Relaxed structures: MgZn4Se2Te3

A uniaxial stress strained MgZn4Se2Te3 along [1-100]. Positive strain is tensile. Indices refer to the conventional cell of the ordered crystal (R3m). The atoms and the rest of the lattice relaxed, so that the only stress is the imposed one.

MgZn4Se2Te3 (R3m), relaxed in HSE12:
{"group": "R3m", "cell": {"a": 4.248, "c": 52.471}, "sites": [["Mg", "3a", 0, 0, 0.999], ["Se", "3a", 0, 0, 0.2464], ["Se", "3a", 0, 0, 0.8524], ["Te", "3a", 0, 0, 0.0522], ["Te", "3a", 0, 0, 0.4541], ["Te", "3a", 0, 0, 0.6439], ["Zn", "3a", 0, 0, 0.1994], ["Zn", "3a", 0, 0, 0.4038], ["Zn", "3a", 0, 0, 0.5933], ["Zn", "3a", 0, 0, 0.8054]]}

MgZn4Se2Te3 (R3m), -2% uniaxial strain along [1-100], relaxed in HSE06:
{"group": "Cm", "cell": {"a": 7.222, "b": 4.289, "c": 17.714, "beta": 97.18}, "sites": [["Mg", "2a", 0.0017, 0, 0.9975], ["Se", "2a", 0.2452, 0, 0.7389], ["Se", "2a", 0.3507, 0.5, 0.5568], ["Te", "2a", 0.0513, 0, 0.1564], ["Te", "2a", 0.1435, 0.5, 0.9313], ["Te", "2a", 0.4527, 0, 0.3621], ["Zn", "2a", 0.0936, 0.5, 0.7803], ["Zn", "2a", 0.1992, 0, 0.5983], ["Zn", "2a", 0.3067, 0.5, 0.4166], ["Zn", "2a", 0.4055, 0, 0.2117]]}

MgZn4Se2Te3 (R3m), -2% uniaxial strain along [1-100], relaxed in PBEsol:
{"group": "Cm", "cell": {"a": 7.138, "b": 4.241, "c": 17.552, "beta": 97.13}, "sites": [["Mg", "2a", 0.0024, 0, 0.9981], ["Se", "2a", 0.2449, 0, 0.7381], ["Se", "2a", 0.3504, 0.5, 0.5569], ["Te", "2a", 0.0515, 0, 0.158], ["Te", "2a", 0.1432, 0.5, 0.9293], ["Te", "2a", 0.4527, 0, 0.3628], ["Zn", "2a", 0.0934, 0.5, 0.7789], ["Zn", "2a", 0.199, 0, 0.5977], ["Zn", "2a", 0.3067, 0.5, 0.417], ["Zn", "2a", 0.4057, 0, 0.2131]]}

MgZn4Se2Te3 (R3m), -2% uniaxial strain along [1-100], relaxed in r2SCAN:
{"group": "Cm", "cell": {"a": 7.193, "b": 4.272, "c": 17.632, "beta": 97.16}, "sites": [["Mg", "2a", 0.0019, 0, 0.9975], ["Se", "2a", 0.245, 0, 0.7384], ["Se", "2a", 0.3506, 0.5, 0.5569], ["Te", "2a", 0.0515, 0, 0.1572], ["Te", "2a", 0.1433, 0.5, 0.9304], ["Te", "2a", 0.4529, 0, 0.3627], ["Zn", "2a", 0.0934, 0.5, 0.7796], ["Zn", "2a", 0.199, 0, 0.598], ["Zn", "2a", 0.3067, 0.5, 0.4168], ["Zn", "2a", 0.4057, 0, 0.2125]]}

MgZn4Se2Te3 (R3m), -1% uniaxial strain along [1-100], relaxed in HSE06:
{"group": "Cm", "cell": {"a": 7.296, "b": 4.271, "c": 17.7, "beta": 97.6}, "sites": [["Mg", "2a", 0.4995, 0.5, 0.0027], ["Se", "2a", 0.1484, 0, 0.4431], ["Se", "2a", 0.2542, 0.5, 0.2609], ["Te", "2a", 0.0465, 0.5, 0.6378], ["Te", "2a", 0.3562, 0, 0.0685], ["Te", "2a", 0.4483, 0.5, 0.8434], ["Zn", "2a", 0.0955, 0.5, 0.7885], ["Zn", "2a", 0.194, 0, 0.5836], ["Zn", "2a", 0.3008, 0.5, 0.4018], ["Zn", "2a", 0.4065, 0, 0.2198]]}

MgZn4Se2Te3 (R3m), -1% uniaxial strain along [1-100], relaxed in PBEsol:
{"group": "Cm", "cell": {"a": 7.212, "b": 4.222, "c": 17.538, "beta": 97.58}, "sites": [["Mg", "2a", 0.0008, 0, 0.998], ["Se", "2a", 0.2456, 0, 0.7382], ["Se", "2a", 0.3515, 0.5, 0.557], ["Te", "2a", 0.052, 0, 0.1582], ["Te", "2a", 0.1432, 0.5, 0.9295], ["Te", "2a", 0.4535, 0, 0.363], ["Zn", "2a", 0.0932, 0.5, 0.7788], ["Zn", "2a", 0.1991, 0, 0.5976], ["Zn", "2a", 0.3061, 0.5, 0.4168], ["Zn", "2a", 0.4049, 0, 0.213]]}

MgZn4Se2Te3 (R3m), -1% uniaxial strain along [1-100], relaxed in r2SCAN:
{"group": "Cm", "cell": {"a": 7.267, "b": 4.254, "c": 17.619, "beta": 97.6}, "sites": [["Mg", "2a", 0.0005, 0, 0.9974], ["Se", "2a", 0.2458, 0, 0.7385], ["Se", "2a", 0.3516, 0.5, 0.557], ["Te", "2a", 0.0519, 0, 0.1573], ["Te", "2a", 0.1435, 0.5, 0.9306], ["Te", "2a", 0.4535, 0, 0.3628], ["Zn", "2a", 0.0934, 0.5, 0.7794], ["Zn", "2a", 0.1991, 0, 0.5979], ["Zn", "2a", 0.306, 0.5, 0.4167], ["Zn", "2a", 0.4047, 0, 0.2123]]}

MgZn4Se2Te3 (R3m), +1% uniaxial strain along [1-100], relaxed in HSE06:
{"group": "Cm", "cell": {"a": 7.444, "b": 4.24, "c": 17.664, "beta": 98.35}, "sites": [["Mg", "2a", 0.4977, 0.5, 0.997], ["Se", "2a", 0.2469, 0, 0.7394], ["Se", "2a", 0.3531, 0.5, 0.5572], ["Te", "2a", 0.0528, 0, 0.1568], ["Te", "2a", 0.1441, 0.5, 0.932], ["Te", "2a", 0.4548, 0, 0.3625], ["Zn", "2a", 0.0934, 0.5, 0.78], ["Zn", "2a", 0.1996, 0, 0.598], ["Zn", "2a", 0.3048, 0.5, 0.416], ["Zn", "2a", 0.4031, 0, 0.2111]]}

MgZn4Se2Te3 (R3m), +1% uniaxial strain along [1-100], relaxed in PBEsol:
{"group": "Cm", "cell": {"a": 7.357, "b": 4.19, "c": 17.501, "beta": 98.34}, "sites": [["Mg", "2a", 0.4977, 0.5, 0.9976], ["Se", "2a", 0.2466, 0, 0.7385], ["Se", "2a", 0.3532, 0.5, 0.5572], ["Te", "2a", 0.0535, 0, 0.1585], ["Te", "2a", 0.1432, 0.5, 0.93], ["Te", "2a", 0.4552, 0, 0.3633], ["Zn", "2a", 0.0926, 0.5, 0.7786], ["Zn", "2a", 0.1992, 0, 0.5973], ["Zn", "2a", 0.305, 0.5, 0.4164], ["Zn", "2a", 0.4037, 0, 0.2125]]}

MgZn4Se2Te3 (R3m), +1% uniaxial strain along [1-100], relaxed in r2SCAN:
{"group": "Cm", "cell": {"a": 7.413, "b": 4.222, "c": 17.585, "beta": 98.36}, "sites": [["Mg", "2a", 0.4976, 0.5, 0.997], ["Se", "2a", 0.2467, 0, 0.7388], ["Se", "2a", 0.3531, 0.5, 0.5573], ["Te", "2a", 0.0531, 0, 0.1576], ["Te", "2a", 0.1437, 0.5, 0.9311], ["Te", "2a", 0.4551, 0, 0.3631], ["Zn", "2a", 0.093, 0.5, 0.7793], ["Zn", "2a", 0.1995, 0, 0.5977], ["Zn", "2a", 0.305, 0.5, 0.4163], ["Zn", "2a", 0.4034, 0, 0.2119]]}

MgZn4Se2Te3 (R3m), +2% uniaxial strain along [1-100], relaxed in HSE06:
{"group": "Cm", "cell": {"a": 7.518, "b": 4.226, "c": 17.642, "beta": 98.7}, "sites": [["Mg", "2a", 0.4963, 0.5, 0.9968], ["Se", "2a", 0.2474, 0, 0.7395], ["Se", "2a", 0.3537, 0.5, 0.5573], ["Te", "2a", 0.0533, 0, 0.157], ["Te", "2a", 0.1442, 0.5, 0.9322], ["Te", "2a", 0.4553, 0, 0.3627], ["Zn", "2a", 0.0935, 0.5, 0.78], ["Zn", "2a", 0.1998, 0, 0.5979], ["Zn", "2a", 0.3041, 0.5, 0.4158], ["Zn", "2a", 0.4024, 0, 0.2109]]}

MgZn4Se2Te3 (R3m), +2% uniaxial strain along [1-100], relaxed in PBEsol:
{"group": "Cm", "cell": {"a": 7.43, "b": 4.176, "c": 17.479, "beta": 98.7}, "sites": [["Mg", "2a", 0.0038, 0, 0.0026], ["Se", "2a", 0.1461, 0, 0.4426], ["Se", "2a", 0.253, 0.5, 0.2613], ["Te", "2a", 0.0441, 0.5, 0.6365], ["Te", "2a", 0.3568, 0, 0.0698], ["Te", "2a", 0.4458, 0.5, 0.8414], ["Zn", "2a", 0.0969, 0.5, 0.7877], ["Zn", "2a", 0.1955, 0, 0.5838], ["Zn", "2a", 0.3006, 0.5, 0.4028], ["Zn", "2a", 0.4075, 0, 0.2215]]}

MgZn4Se2Te3 (R3m), +2% uniaxial strain along [1-100], relaxed in r2SCAN:
{"group": "Cm", "cell": {"a": 7.487, "b": 4.208, "c": 17.564, "beta": 98.71}, "sites": [["Mg", "2a", 0.0037, 0, 0.0032], ["Se", "2a", 0.1462, 0, 0.4426], ["Se", "2a", 0.253, 0.5, 0.261], ["Te", "2a", 0.0443, 0.5, 0.6367], ["Te", "2a", 0.3563, 0, 0.0687], ["Te", "2a", 0.4464, 0.5, 0.8423], ["Zn", "2a", 0.0973, 0.5, 0.7884], ["Zn", "2a", 0.1956, 0, 0.5839], ["Zn", "2a", 0.3002, 0.5, 0.4024], ["Zn", "2a", 0.407, 0, 0.2208]]}

MgZn4Se2Te3 (R3m), +2% uniaxial strain along [1-100], relaxed in HSE12:
{"group": "Cm", "cell": {"a": 7.506, "b": 4.219, "c": 17.621, "beta": 98.7}, "sites": [["Mg", "2a", 0.4964, 0.5, 0.9967], ["Se", "2a", 0.2474, 0, 0.7395], ["Se", "2a", 0.3537, 0.5, 0.5573], ["Te", "2a", 0.0532, 0, 0.157], ["Te", "2a", 0.1442, 0.5, 0.9321], ["Te", "2a", 0.4553, 0, 0.3627], ["Zn", "2a", 0.0935, 0.5, 0.7799], ["Zn", "2a", 0.1998, 0, 0.5979], ["Zn", "2a", 0.3041, 0.5, 0.4159], ["Zn", "2a", 0.4023, 0, 0.2109]]}

MgZn4Se2Te3 (R3m), +2% uniaxial strain along [1-100], other dimensions held, relaxed in HSE06:
{"group": "Cm", "cell": {"a": 7.518, "b": 4.255, "c": 17.69, "beta": 98.14}, "sites": [["Mg", "2a", 0.0042, 0, 0.0033], ["Se", "2a", 0.1467, 0, 0.4429], ["Se", "2a", 0.2535, 0.5, 0.2605], ["Te", "2a", 0.0443, 0.5, 0.6374], ["Te", "2a", 0.3562, 0, 0.0677], ["Te", "2a", 0.4455, 0.5, 0.843], ["Zn", "2a", 0.0964, 0.5, 0.7891], ["Zn", "2a", 0.1954, 0, 0.5842], ["Zn", "2a", 0.3004, 0.5, 0.402], ["Zn", "2a", 0.4073, 0, 0.2199]]}

MgZn4Se2Te3 (R3m), +2% uniaxial strain along [1-100], other dimensions held, relaxed in PBEsol:
{"group": "Cm", "cell": {"a": 7.43, "b": 4.206, "c": 17.527, "beta": 98.12}, "sites": [["Mg", "2a", 0.4955, 0.5, 0.9973], ["Se", "2a", 0.246, 0, 0.7386], ["Se", "2a", 0.3535, 0.5, 0.5572], ["Te", "2a", 0.0557, 0, 0.1587], ["Te", "2a", 0.1427, 0.5, 0.9303], ["Te", "2a", 0.4564, 0, 0.3634], ["Zn", "2a", 0.0916, 0.5, 0.7787], ["Zn", "2a", 0.1992, 0, 0.5973], ["Zn", "2a", 0.305, 0.5, 0.4162], ["Zn", "2a", 0.4046, 0, 0.2123]]}

MgZn4Se2Te3 (R3m), +2% uniaxial strain along [1-100], other dimensions held, relaxed in r2SCAN:
{"group": "Cm", "cell": {"a": 7.487, "b": 4.238, "c": 17.61, "beta": 98.15}, "sites": [["Mg", "2a", 0.4958, 0.5, 0.9968], ["Se", "2a", 0.2461, 0, 0.7389], ["Se", "2a", 0.3533, 0.5, 0.5572], ["Te", "2a", 0.0548, 0, 0.1578], ["Te", "2a", 0.1434, 0.5, 0.9314], ["Te", "2a", 0.4561, 0, 0.3632], ["Zn", "2a", 0.0922, 0.5, 0.7794], ["Zn", "2a", 0.1994, 0, 0.5977], ["Zn", "2a", 0.3049, 0.5, 0.4161], ["Zn", "2a", 0.404, 0, 0.2117]]}
